Relaxed structures from a DFT study of H on N's site in Si3N4 (P31c)

They can include metastable forms and reference structures, such as a clean host or a free molecule. Learned potentials proposed many of the starting structures, and made any amorphous part.

A periodic cell (HN95Si72), relaxed in r2SCAN:
168
Lattice="0 13.4278 0 11.6288 6.7139 0 -3.8763 6.7139 -11.2395" pbc="T T T"
Si 3.72 12.863 -11.222
Si -1.354 16.835 -11.23
Si 1.558 17.261 -11.237
Si -0.298 19.589 -11.213
N 5.098 18.083 -11.052
N -2.653 8.948 -11.034
N 1.249 11.319 -11.022
N 5.398 13.339 -10.985
N -2.446 13.434 -11.021
N 1.212 15.571 -11.021
N -2.669 17.936 -11.034
N 1.365 20.118 -11.01
N 5.048 22.241 -11.043
N 2.71 9.339 -9.71
N -1.682 11.149 -9.72
N 2.887 13.103 -9.707
N -1.16 16.015 -9.699
N 6.608 16.318 -9.69
N 2.186 17.826 -9.709
N 6.721 19.835 -9.704
N -1.213 19.863 -9.719
N 5.947 24.407 -9.689
Si 1.339 12.309 -9.598
Si 6.294 12.675 -9.588
Si -1.617 12.877 -9.596
N 0.021 13.431 -9.59
H 7.639 14.097 -9.558
Si 0.329 15.129 -9.593
Si 8.072 15.449 -9.574
Si -2.785 18.918 -9.608
Si 5.173 19.037 -9.605
Si 2.216 19.561 -9.598
N 3.842 20.144 -9.601
Si 4.17 21.836 -9.602
N -0.01 8.954 -8.758
N 3.905 15.664 -8.758
N 7.756 22.345 -8.722
Si -0.291 7.26 -8.457
Si 3.73 13.962 -8.461
Si 1.564 9.6 -8.437
Si -1.31 10.041 -8.426
Si -2.296 16.276 -8.413
Si 5.444 16.378 -8.429
Si 2.542 16.696 -8.438
Si 7.532 20.664 -8.411
Si 6.384 23.347 -8.414
N 5.395 13.435 -8.268
N -2.62 8.944 -8.17
N 1.206 11.29 -8.216
N -2.442 13.442 -8.196
N 1.264 15.542 -8.214
N -2.645 17.951 -8.187
N 5.042 18.043 -8.206
N 1.368 20.156 -8.226
N 5.106 22.203 -8.205
N -1.041 7.04 -6.898
N 2.172 9.027 -6.902
N -1.138 10.838 -6.884
N 6.587 10.789 -6.903
N 7.777 13.427 -6.897
N 2.895 13.738 -6.922
N -1.677 15.723 -6.878
N 6.07 15.753 -6.916
N 2.711 17.511 -6.897
N 6.719 20.428 -6.88
Si 2.211 7.291 -6.802
Si 0.337 11.739 -6.779
Si 8.065 11.706 -6.803
N 0.028 13.435 -6.773
Si -1.611 13.994 -6.77
Si 6.145 14.011 -6.825
Si 1.353 14.551 -6.793
Si 9.07 14.579 -6.808
Si 4.166 18.448 -6.775
N 3.842 20.141 -6.777
Si 5.179 21.237 -6.775
N 3.878 11.185 -5.938
N -0.008 17.905 -5.934
N 7.757 17.907 -5.925
Si -0.233 6.168 -5.629
Si 2.528 10.149 -5.622
Si 5.447 10.528 -5.622
Si 3.671 12.876 -5.632
Si -1.354 16.867 -5.616
Si 6.401 16.873 -5.626
Si 1.563 17.249 -5.625
Si 9.331 17.259 -5.622
Si 7.539 19.591 -5.601
N 1.408 6.696 -5.406
N 5.08 8.84 -5.4
N 1.259 11.316 -5.397
N 8.989 11.312 -5.408
N 5.32 13.4 -5.433
N 1.215 15.559 -5.4
N 8.959 15.568 -5.408
N 5.123 18.035 -5.403
N 9.187 20.114 -5.385
N -1.153 2.625 -4.079
N -1.034 6.407 -4.093
N 2.719 9.333 -4.087
N 6.06 11.11 -4.091
N 2.857 13.127 -4.098
N 6.586 16.045 -4.096
N 2.183 17.832 -4.099
N 9.94 17.83 -4.084
N 6.742 19.836 -4.065
Si 2.242 6.138 -3.987
N 3.876 6.71 -3.974
Si 4.19 8.411 -3.972
Si 1.328 12.308 -3.974
Si 9.064 12.303 -3.986
Si 6.118 12.848 -3.993
N 7.749 13.427 -4.01
Si 0.321 15.134 -3.968
Si 8.06 15.13 -3.991
Si 5.202 19.024 -3.975
Si 10.01 19.562 -3.956
N 0.011 13.431 -3.942
N 0 8.953 -3.126
N 7.761 8.953 -3.113
N 3.871 15.674 -3.128
Si -0.222 7.265 -2.818
Si 7.556 7.265 -2.788
Si 1.573 9.604 -2.811
Si 9.33 9.604 -2.799
Si 6.402 9.984 -2.814
Si 3.649 13.986 -2.814
Si 5.446 16.318 -2.814
Si 2.525 16.713 -2.82
Si 10.274 16.697 -2.813
N 1.423 6.737 -2.597
N 5.135 8.815 -2.592
N 1.21 11.295 -2.59
N 8.948 11.294 -2.597
N 5.288 13.45 -2.607
N 8.989 15.541 -2.606
N 1.247 15.553 -2.581
N 5.104 18.009 -2.594
N 9.208 20.179 -2.565
N 2.73 4.135 -1.307
N 2.206 9.019 -1.291
N 9.944 9.044 -1.251
N 6.569 10.814 -1.285
N 2.84 13.746 -1.278
N 10.59 13.753 -1.288
N 6.041 15.739 -1.276
N 10.457 17.515 -1.28
Si 4.211 5.026 -1.176
N 3.897 6.722 -1.165
N 6.769 7.032 -1.244
Si 2.261 7.292 -1.178
Si 5.221 7.836 -1.157
Si 0.308 11.709 -1.165
Si 8.032 11.743 -1.188
N 7.709 13.434 -1.189
Si 6.077 14.004 -1.163
Si 9.042 14.537 -1.191
Si 10.028 7.305 -1.125
N 0.034 13.434 -1.05
Si 1.328 14.586 -1.134
N 0.007 4.541 -0.377
N 3.85 11.191 -0.276
N 7.748 17.893 -0.341
Si 1.584 3.906 -0.039
Si 10.271 10.249 -0.037
Si 11.407 12.922 -0.005
Si 6.395 16.869 -0.007
Si 9.297 17.204 -0.018

A periodic cell (HN95Si72, charge -2), relaxed in r2SCAN:
168
Lattice="0 13.4278 0 11.6288 6.7139 0 -3.8763 6.7139 -11.2395" pbc="T T T"
Si -2.327 10.522 -11.224
Si 3.704 12.874 -11.223
Si 5.432 23.976 -11.209
N 5.113 18.095 -11.059
N 1.448 20.098 -11.055
N -2.721 8.856 -10.985
N 1.238 11.309 -11.02
N -2.449 13.436 -11.022
N 5.329 13.395 -11.02
N 1.233 15.552 -11.02
N -2.609 17.987 -11.035
N 5.054 22.273 -11.04
N 2.7 9.335 -9.71
N -1.688 11.135 -9.716
N 2.856 13.119 -9.712
N -1.144 16.031 -9.715
N 6.595 16.332 -9.673
N 2.189 17.825 -9.711
N -0.918 19.678 -9.712
N 6.731 19.844 -9.707
N 5.951 24.509 -9.687
Si 1.329 12.307 -9.6
Si -1.625 12.859 -9.604
Si 6.435 12.949 -9.618
N 0.01 13.429 -9.593
Si 0.327 15.127 -9.598
Si -2.698 19.023 -9.573
Si 5.19 19.038 -9.606
Si 2.245 19.564 -9.611
N 3.87 20.154 -9.605
Si 4.181 21.854 -9.602
Si 7.883 15.102 -9.526
H -2.849 7.058 -9.139
N -0.039 8.946 -8.75
N 3.879 15.667 -8.741
N 7.756 22.378 -8.733
Si -0.231 7.225 -8.483
Si 6.381 23.425 -8.46
Si 1.537 9.595 -8.442
Si -1.392 10.005 -8.426
Si 3.712 13.955 -8.45
Si -2.29 16.309 -8.43
Si 5.432 16.376 -8.437
Si 2.53 16.7 -8.43
Si 7.535 20.699 -8.426
N 1.207 11.29 -8.217
N -2.447 13.45 -8.21
N 5.322 13.415 -8.231
N 1.245 15.55 -8.207
N -2.597 17.968 -8.172
N 5.028 18.049 -8.206
N 1.436 20.185 -8.225
N 5.123 22.233 -8.213
N -2.726 8.993 -8.142
N -1.033 7.039 -6.926
N 2.17 9.041 -6.9
N -1.146 10.833 -6.89
N 6.602 10.796 -6.904
N 7.758 13.434 -6.876
N 2.863 13.738 -6.91
N -1.676 15.724 -6.89
N 6.039 15.761 -6.904
N 2.703 17.526 -6.89
N 6.728 20.445 -6.889
Si 2.237 7.309 -6.796
Si 0.325 11.732 -6.789
Si 8.075 11.721 -6.826
N 0.015 13.432 -6.779
Si -1.619 13.999 -6.785
Si 6.12 14.013 -6.845
Si 1.334 14.553 -6.791
Si 9.06 14.59 -6.843
Si 4.165 18.459 -6.777
N 3.863 20.158 -6.768
Si 5.194 21.262 -6.789
N 3.883 11.191 -5.933
N -0.007 17.912 -5.932
N 7.751 17.909 -5.921
Si -0.237 6.181 -5.646
Si 2.528 10.163 -5.626
Si 5.46 10.54 -5.635
Si 3.669 12.885 -5.636
Si -1.358 16.872 -5.63
Si 6.394 16.873 -5.629
Si 9.327 17.249 -5.63
Si 1.56 17.253 -5.616
Si 7.538 19.593 -5.612
N 1.415 6.696 -5.411
N 5.085 8.852 -5.403
N 1.254 11.323 -5.4
N 8.99 11.318 -5.412
N 5.312 13.414 -5.426
N 1.211 15.563 -5.397
N 8.967 15.561 -5.405
N 5.118 18.042 -5.402
N 9.183 20.119 -5.397
N -1.153 2.63 -4.086
N -1.029 6.42 -4.1
N 2.718 9.34 -4.091
N 6.064 11.116 -4.094
N 2.858 13.125 -4.094
N 6.589 16.054 -4.093
N 2.178 17.829 -4.082
N 9.937 17.831 -4.087
N 6.733 19.84 -4.076
Si 2.238 6.137 -3.985
N 3.872 6.718 -3.973
Si 4.19 8.42 -3.979
Si 1.325 12.309 -3.971
Si 9.069 12.312 -4
Si 6.122 12.856 -4.002
N 0.006 13.431 -3.957
N 7.752 13.434 -4.011
Si 0.318 15.133 -3.965
Si 8.068 15.136 -3.995
Si 5.195 19.027 -3.973
Si 10.004 19.564 -3.967
N 0.001 8.962 -3.127
N 7.761 8.955 -3.126
N 3.87 15.671 -3.128
Si -0.224 7.275 -2.818
Si 7.55 7.267 -2.797
Si 1.574 9.614 -2.809
Si 9.333 9.612 -2.804
Si 6.407 9.987 -2.819
Si 3.65 13.982 -2.806
Si 5.443 16.321 -2.817
Si 2.516 16.7 -2.798
Si 10.275 16.712 -2.803
N 1.42 6.74 -2.599
N 5.133 8.82 -2.596
N 1.199 11.298 -2.589
N 8.96 11.304 -2.611
N 5.3 13.46 -2.615
N 1.249 15.529 -2.575
N 8.996 15.548 -2.607
N 5.076 18.009 -2.593
N 9.201 20.19 -2.586
N 2.712 4.088 -1.268
N 6.744 7.018 -1.269
N 2.205 9.022 -1.294
N 9.946 9.059 -1.265
N 6.604 10.806 -1.29
N 2.862 13.734 -1.266
N 10.602 13.756 -1.283
N 6.051 15.748 -1.284
N 10.457 17.522 -1.271
Si 4.182 5.006 -1.161
N 3.882 6.71 -1.167
Si 2.253 7.297 -1.175
Si 5.211 7.825 -1.166
Si 8.059 11.75 -1.197
N 7.748 13.445 -1.21
Si 6.122 14.014 -1.188
Si 9.063 14.562 -1.181
Si 10.01 7.316 -1.129
Si 0.311 11.712 -1.134
N 0.015 13.426 -1.094
Si 1.328 14.557 -1.111
N 0.014 4.518 -0.367
N 3.904 11.155 -0.378
N 7.738 17.903 -0.344
Si 2.544 10.15 -0.007
Si 10.279 10.229 -0.005
Si 5.463 10.528 -0.01
Si 3.676 12.833 -0.001
Si 11.415 12.901 -0.006
Si 6.401 16.874 -0.005

A periodic cell (HN95Si72, charge -4), relaxed in r2SCAN:
168
Lattice="0 13.4278 0 11.6288 6.7139 0 -3.8763 6.7139 -11.2395" pbc="T T T"
Si 3.724 12.878 -11.21
Si 1.6 17.217 -11.234
Si -0.135 19.494 -11.191
Si 2.527 23.584 -11.236
Si 5.425 23.957 -11.205
N -2.65 17.909 -11.055
N 5.119 18.088 -11.056
N 1.238 11.302 -11.016
N -2.448 13.437 -11.022
N 5.345 13.407 -11.009
N 1.257 15.528 -11.007
N 1.499 20.066 -11.036
N 5.039 22.257 -11.037
N -2.731 8.92 -10.918
N 2.699 9.329 -9.698
N -1.682 11.138 -9.727
N 2.864 13.108 -9.699
N -1.146 16.017 -9.722
N 6.58 16.335 -9.661
N 2.206 17.812 -9.699
Si -2.7 19.252 -9.718
N 6.736 19.838 -9.701
N 5.936 24.493 -9.685
Si 1.33 12.3 -9.598
Si -1.623 12.854 -9.604
Si 6.469 12.934 -9.61
N 0.013 13.422 -9.596
Si 0.322 15.122 -9.599
Si 5.202 19.025 -9.6
N -0.791 19.589 -9.637
Si 2.267 19.551 -9.584
N 3.889 20.145 -9.585
Si 4.183 21.847 -9.59
Si 7.901 15.122 -9.492
H -2.755 6.947 -8.707
N -0.045 8.931 -8.733
N 3.877 15.656 -8.724
N 7.753 22.373 -8.737
Si -2.305 16.367 -8.456
Si 6.391 23.427 -8.457
Si -0.207 7.196 -8.446
Si 1.53 9.586 -8.432
Si -1.4 10.005 -8.432
Si 3.718 13.943 -8.431
Si 5.429 16.368 -8.426
Si 2.529 16.687 -8.419
Si 7.542 20.701 -8.425
N 1.203 11.284 -8.214
N -2.449 13.441 -8.211
N 5.335 13.415 -8.22
N 1.246 15.539 -8.215
N -2.646 18.006 -8.236
N 5.028 18.044 -8.194
N 1.476 20.199 -8.199
N 5.125 22.231 -8.204
N -2.748 9.03 -8.104
N -1.015 7.051 -6.891
N 2.177 9.05 -6.887
N -1.146 10.829 -6.888
N 6.595 10.796 -6.898
Si 8.082 11.728 -6.861
N 2.856 13.731 -6.894
Si 9.052 14.563 -6.857
N -1.683 15.74 -6.915
N 6.025 15.757 -6.888
N 2.701 17.524 -6.888
N 6.73 20.442 -6.888
Si 2.251 7.32 -6.769
Si 0.319 11.734 -6.786
N 0.006 13.431 -6.797
N 7.733 13.433 -6.779
Si -1.624 14.016 -6.793
Si 6.112 14.007 -6.815
Si 1.323 14.553 -6.79
Si 4.161 18.456 -6.767
Si 5.203 21.266 -6.779
N 3.875 20.16 -6.744
N 3.878 11.205 -5.907
N -0.004 17.916 -5.917
N 7.744 17.902 -5.913
Si -0.235 6.179 -5.624
Si 2.524 10.178 -5.616
Si 5.459 10.552 -5.626
Si 3.645 12.899 -5.588
Si -1.363 16.868 -5.634
Si 6.389 16.866 -5.616
Si 1.561 17.244 -5.603
Si 9.322 17.232 -5.635
Si 7.538 19.588 -5.611
N 1.416 6.709 -5.394
N 5.089 8.86 -5.395
N 1.253 11.336 -5.398
N 8.985 11.32 -5.426
N 5.286 13.426 -5.398
N 8.962 15.546 -5.403
N 1.183 15.566 -5.427
N 5.118 18.04 -5.394
N 9.177 20.119 -5.407
N -1.184 2.611 -4.109
N -1.042 6.408 -4.085
N 2.718 9.335 -4.094
N 6.049 11.12 -4.075
N 6.58 16.046 -4.082
N 2.223 17.838 -4.102
N 9.928 17.823 -4.093
N 6.727 19.841 -4.079
Si 2.249 6.125 -3.982
N 3.878 6.723 -3.961
Si 4.193 8.422 -3.971
Si 1.298 12.322 -3.953
Si 9.048 12.301 -4.008
Si 6.085 12.867 -3.969
N 2.835 13.128 -4.045
N -0.01 13.435 -3.994
N 7.727 13.422 -3.981
Si 8.056 15.119 -3.999
Si 5.194 19.022 -3.964
Si 10.005 19.566 -3.976
Si 0.337 15.153 -3.929
N -0.005 8.938 -3.14
N 7.753 8.952 -3.126
N 3.859 15.676 -3.076
Si -0.226 7.256 -2.813
Si 7.546 7.264 -2.798
Si 1.566 9.597 -2.816
Si 9.338 9.602 -2.811
Si 6.408 9.986 -2.81
Si 5.429 16.31 -2.799
Si 2.45 16.668 -2.789
Si 10.263 16.688 -2.819
Si 3.558 14.011 -2.709
N 1.419 6.723 -2.597
N 5.134 8.817 -2.586
N 1.166 11.266 -2.609
N 8.952 11.295 -2.615
N 5.255 13.464 -2.584
N 8.985 15.527 -2.614
N 1.222 15.582 -2.618
N 5.101 18.009 -2.582
N 9.183 20.178 -2.596
N 2.709 4.118 -1.281
N 6.752 7.013 -1.263
N 2.219 9.002 -1.313
N 9.924 9.049 -1.263
N 6.613 10.792 -1.276
N 10.602 13.758 -1.275
N 6.062 15.739 -1.269
N 10.427 17.462 -1.281
Si 4.182 4.998 -1.164
N 3.89 6.705 -1.164
Si 2.258 7.284 -1.179
Si 10.025 7.301 -1.151
Si 5.217 7.816 -1.16
Si 8.065 11.741 -1.193
N -0.039 13.348 -1.183
N 7.749 13.433 -1.207
Si 6.119 14.003 -1.183
Si 9.057 14.553 -1.182
Si 0.273 11.653 -1.144
N 2.87 13.688 -1.142
N 0.004 4.525 -0.37
N 3.921 11.111 -0.365
Si 1.322 14.062 -0.319
N 7.738 17.903 -0.333
Si 1.55 3.813 -0.021
Si 2.522 10.137 -0.009
Si 10.287 10.211 -0.005
Si 11.416 12.898 -0.002

A periodic cell (HN95Si72, charge -3, atomic moments summing to 0.5 μB), relaxed in r2SCAN:
168
Lattice="0 13.4278 0 11.6288 6.7139 0 -3.8763 6.7139 -11.2395" pbc="T T T"
Si 3.704 12.869 -11.236
Si -0.206 19.544 -11.201
Si 5.425 23.968 -11.212
N 5.113 18.084 -11.054
N -2.748 8.952 -11.019
N 1.237 11.308 -11.023
N -2.45 13.441 -11.021
N 5.32 13.395 -11.043
N 1.239 15.548 -11.016
N -2.64 17.968 -11.041
N 1.454 20.087 -11.043
N 5.042 22.265 -11.047
H -2.699 20.283 -10.762
N 2.705 9.334 -9.709
N -1.69 11.142 -9.722
Si 6.482 12.949 -9.66
N 2.866 13.113 -9.715
N -1.148 16.027 -9.716
N 6.617 16.319 -9.671
N 2.196 17.82 -9.703
N 6.727 19.851 -9.706
N 5.932 24.499 -9.689
Si 1.334 12.306 -9.603
Si -1.622 12.863 -9.603
N 0.014 13.429 -9.597
Si 0.324 15.131 -9.597
Si 7.929 15.058 -9.594
Si 5.193 19.031 -9.606
Si -2.742 19.174 -9.637
Si 2.25 19.559 -9.6
N -0.888 19.675 -9.65
N 3.875 20.148 -9.599
Si 4.185 21.849 -9.602
N -0.019 8.942 -8.743
N 3.89 15.665 -8.742
N 7.757 22.38 -8.736
Si -0.216 7.221 -8.452
Si -1.386 9.984 -8.453
Si 3.741 13.95 -8.463
Si 6.384 23.428 -8.465
Si 1.55 9.593 -8.438
Si -2.296 16.347 -8.442
Si 5.453 16.366 -8.444
Si 2.538 16.691 -8.427
Si 7.539 20.706 -8.429
N 5.373 13.438 -8.261
N -2.68 8.902 -8.197
N 1.214 11.288 -8.219
N -2.448 13.449 -8.213
N 1.251 15.545 -8.207
N -2.621 17.994 -8.205
N 5.037 18.041 -8.205
N 1.456 20.187 -8.208
N 5.125 22.228 -8.213
N -1.011 7.037 -6.896
N 2.182 9.037 -6.895
N -1.153 10.819 -6.909
N 6.6 10.792 -6.903
N 2.88 13.732 -6.92
Si 9.069 14.555 -6.854
N -1.674 15.73 -6.901
N 6.049 15.757 -6.903
N 2.71 17.514 -6.884
N 6.73 20.442 -6.895
Si 2.249 7.304 -6.782
Si 0.318 11.724 -6.798
Si 8.084 11.714 -6.843
N 0.016 13.426 -6.796
N 7.76 13.423 -6.826
Si -1.617 14.007 -6.795
Si 6.135 14.009 -6.842
Si 1.342 14.543 -6.792
Si 4.17 18.45 -6.778
N 3.874 20.15 -6.759
Si 5.199 21.259 -6.79
N 3.883 11.189 -5.931
N 0.003 17.9 -5.925
N 7.749 17.903 -5.928
Si -0.225 6.165 -5.632
Si 2.529 10.162 -5.624
Si 5.461 10.537 -5.636
Si 3.669 12.883 -5.63
Si -1.354 16.862 -5.628
Si 6.395 16.866 -5.629
Si 1.566 17.234 -5.607
Si 9.326 17.24 -5.642
Si 7.539 19.589 -5.623
N 1.426 6.683 -5.399
N 5.085 8.848 -5.403
N 1.252 11.317 -5.41
N 8.994 11.308 -5.415
N 5.311 13.411 -5.429
N 1.216 15.547 -5.391
N 8.959 15.554 -5.427
N 5.117 18.031 -5.401
N 9.181 20.114 -5.414
N -1.148 2.621 -4.083
N -1.027 6.405 -4.092
N 2.717 9.333 -4.094
N 6.058 11.115 -4.093
N 2.854 13.116 -4.09
N 6.586 16.046 -4.094
N 2.175 17.808 -4.07
N 9.934 17.823 -4.101
N 6.72 19.842 -4.095
Si 2.24 6.116 -3.971
N 3.871 6.708 -3.968
Si 4.188 8.413 -3.98
Si 1.314 12.304 -3.976
Si 9.065 12.303 -4.004
Si 6.118 12.855 -4.002
N -0.002 13.42 -4.008
N 7.75 13.426 -4.005
Si 8.065 15.126 -4.01
Si 5.193 19.018 -3.976
Si 9.999 19.561 -3.982
Si 0.331 15.117 -3.937
N -0.001 8.952 -3.141
N 7.751 8.959 -3.135
N 3.869 15.664 -3.116
Si -0.225 7.27 -2.818
Si 7.529 7.27 -2.814
Si 1.57 9.609 -2.812
Si 9.33 9.609 -2.807
Si 6.401 9.99 -2.816
Si 3.636 13.975 -2.787
Si 5.44 16.313 -2.814
Si 2.493 16.663 -2.777
Si 10.27 16.702 -2.814
N 1.418 6.734 -2.594
N 5.127 8.82 -2.596
N 1.185 11.284 -2.604
N 8.953 11.3 -2.613
N 5.298 13.456 -2.616
N 8.99 15.538 -2.623
N 5.089 18.005 -2.593
N 9.166 20.187 -2.619
N 1.259 15.474 -2.542
N 2.709 4.112 -1.281
N 6.733 7.013 -1.281
N 2.207 9.021 -1.298
N 9.929 9.057 -1.27
N 6.598 10.804 -1.284
N -0.06 13.392 -1.27
N 10.598 13.774 -1.284
N 6.049 15.738 -1.281
N 10.44 17.493 -1.281
Si 4.185 5.008 -1.169
N 3.882 6.712 -1.167
Si 2.253 7.3 -1.175
Si 9.987 7.307 -1.168
Si 5.208 7.828 -1.165
Si 8.059 11.742 -1.192
N 7.745 13.437 -1.209
N 2.882 13.713 -1.246
Si 6.115 14.002 -1.184
Si 9.052 14.563 -1.19
Si 0.285 11.701 -1.144
Si 1.308 14.451 -0.978
N -0.008 4.554 -0.386
N 7.731 17.897 -0.354
N 3.897 11.152 -0.348
Si 1.534 3.863 -0.012
Si 2.516 10.16 0.001
Si 10.291 10.219 -0.004
Si 5.456 10.528 0
Si 11.405 12.923 -0.006
Si 6.399 16.869 -0.007

A periodic cell (HN95Si72, charge -1, atomic moments summing to 0.5 μB), relaxed in r2SCAN:
168
Lattice="0 13.4278 0 11.6288 6.7139 0 -3.8763 6.7139 -11.2395" pbc="T T T"
Si 3.682 12.862 -11.235
Si -1.355 16.868 -11.234
Si -0.234 19.571 -11.222
N 5.106 18.083 -11.058
N 5.041 22.244 -11.055
N -2.673 8.914 -11.03
N 1.23 11.309 -11.024
N -2.45 13.432 -11.025
N 5.328 13.351 -11.005
N 1.219 15.56 -11.024
N -2.639 17.989 -11.027
N 1.422 20.106 -11.037
N 2.71 9.338 -9.711
N -1.687 11.14 -9.721
N 2.851 13.11 -9.716
N -1.153 16.03 -9.711
N 6.633 16.343 -9.682
N 2.187 17.823 -9.712
N -1.004 19.78 -9.7
N 6.725 19.836 -9.712
N 5.885 24.413 -9.687
Si 1.319 12.305 -9.603
Si 6.248 12.707 -9.582
Si -1.628 12.869 -9.6
N 0.006 13.431 -9.594
Si 0.322 15.13 -9.6
Si 8.047 15.322 -9.575
Si 5.182 19.035 -9.609
Si -2.737 19.068 -9.601
Si 2.236 19.558 -9.606
N 3.859 20.143 -9.607
Si 4.175 21.837 -9.608
H 7.25 14.11 -9.497
N 3.893 15.66 -8.757
N -0.001 8.955 -8.748
N 7.757 22.361 -8.737
Si -0.231 7.249 -8.46
Si 3.69 13.956 -8.45
Si 1.568 9.604 -8.434
Si -1.327 10.02 -8.434
Si -2.297 16.318 -8.434
Si 5.445 16.37 -8.444
Si 2.536 16.693 -8.44
Si 7.533 20.68 -8.425
Si 6.378 23.364 -8.432
N -2.628 8.917 -8.184
N 1.205 11.294 -8.214
N -2.45 13.442 -8.204
N 5.3 13.388 -8.222
N 1.253 15.542 -8.215
N -2.626 17.982 -8.202
N 5.038 18.039 -8.213
N 1.425 20.172 -8.219
N 5.114 22.2 -8.211
N -1.027 7.032 -6.91
N 2.182 9.034 -6.898
N -1.145 10.829 -6.892
N 6.588 10.789 -6.91
N 7.757 13.429 -6.897
N 2.857 13.739 -6.91
N -1.686 15.729 -6.894
N 6.06 15.748 -6.922
N 2.708 17.511 -6.899
N 6.725 20.433 -6.891
Si 2.235 7.299 -6.792
Si 0.326 11.736 -6.782
Si 8.068 11.713 -6.834
N 0.009 13.433 -6.776
Si -1.625 14.001 -6.78
Si 6.117 14.001 -6.84
Si 1.328 14.553 -6.79
Si 9.07 14.561 -6.827
Si 4.166 18.445 -6.781
N 3.859 20.14 -6.771
Si 5.188 21.241 -6.78
N 3.876 11.19 -5.936
N -0.009 17.905 -5.936
N 7.753 17.902 -5.933
Si -0.231 6.169 -5.636
Si 2.527 10.157 -5.62
Si 5.448 10.532 -5.632
Si 3.663 12.882 -5.634
Si -1.363 16.87 -5.63
Si 6.397 16.866 -5.636
Si 1.561 17.25 -5.624
Si 9.327 17.249 -5.63
Si 7.535 19.586 -5.613
N 1.414 6.694 -5.408
N 5.079 8.844 -5.405
N 1.252 11.319 -5.397
N 8.984 11.317 -5.421
N 5.309 13.411 -5.426
N 1.203 15.563 -5.399
N 8.957 15.558 -5.421
N 5.12 18.029 -5.408
N 9.179 20.115 -5.393
N -1.16 2.626 -4.089
N -1.034 6.408 -4.098
N 2.713 9.338 -4.085
N 6.06 11.113 -4.098
N 2.85 13.123 -4.096
N 6.587 16.044 -4.102
N 2.18 17.826 -4.093
N 9.934 17.829 -4.091
N 6.733 19.834 -4.079
Si 2.241 6.134 -3.986
N 3.874 6.711 -3.975
Si 4.184 8.415 -3.979
Si 1.319 12.309 -3.969
Si 9.062 12.302 -3.998
Si 6.116 12.851 -3.999
N 7.748 13.427 -4.018
Si 0.312 15.133 -3.967
Si 8.064 15.128 -4
Si 5.197 19.02 -3.982
Si 10 19.564 -3.962
N 0.001 13.431 -3.949
N -0.003 8.955 -3.131
N 7.754 8.951 -3.124
N 3.868 15.668 -3.131
Si -0.224 7.268 -2.824
Si 7.544 7.263 -2.799
Si 1.566 9.612 -2.805
Si 9.326 9.6 -2.805
Si 6.399 9.985 -2.821
Si 3.643 13.979 -2.809
Si 5.442 16.315 -2.823
Si 2.518 16.7 -2.815
Si 10.275 16.705 -2.812
N 1.421 6.739 -2.6
N 5.125 8.821 -2.598
N 1.192 11.299 -2.586
N 8.951 11.291 -2.609
N 5.288 13.451 -2.613
N 1.243 15.538 -2.579
N 8.993 15.543 -2.615
N 5.089 18.005 -2.6
N 9.193 20.179 -2.576
N 2.72 4.116 -1.299
N 6.739 7.02 -1.269
N 2.196 9.028 -1.286
N 9.934 9.047 -1.254
N 6.586 10.806 -1.291
N 2.849 13.736 -1.268
N 10.595 13.754 -1.293
N 6.04 15.736 -1.287
N 10.447 17.514 -1.274
Si 4.195 5.019 -1.178
N 3.883 6.718 -1.169
Si 2.252 7.301 -1.178
Si 5.206 7.834 -1.168
Si 8.044 11.74 -1.197
N 7.73 13.431 -1.21
Si 6.103 14.003 -1.183
Si 9.05 14.54 -1.199
Si 10 7.303 -1.121
Si 0.301 11.713 -1.139
N 0.007 13.434 -1.064
Si 1.324 14.56 -1.129
N 0.01 4.534 -0.385
N 7.72 17.891 -0.359
N 3.878 11.175 -0.327
Si 1.571 3.874 -0.026
Si 10.278 10.24 -0.027
Si 5.447 10.536 -0.007
Si 11.408 12.915 -0.012
Si 6.382 16.862 -0.01
Si 9.274 17.216 -0.016
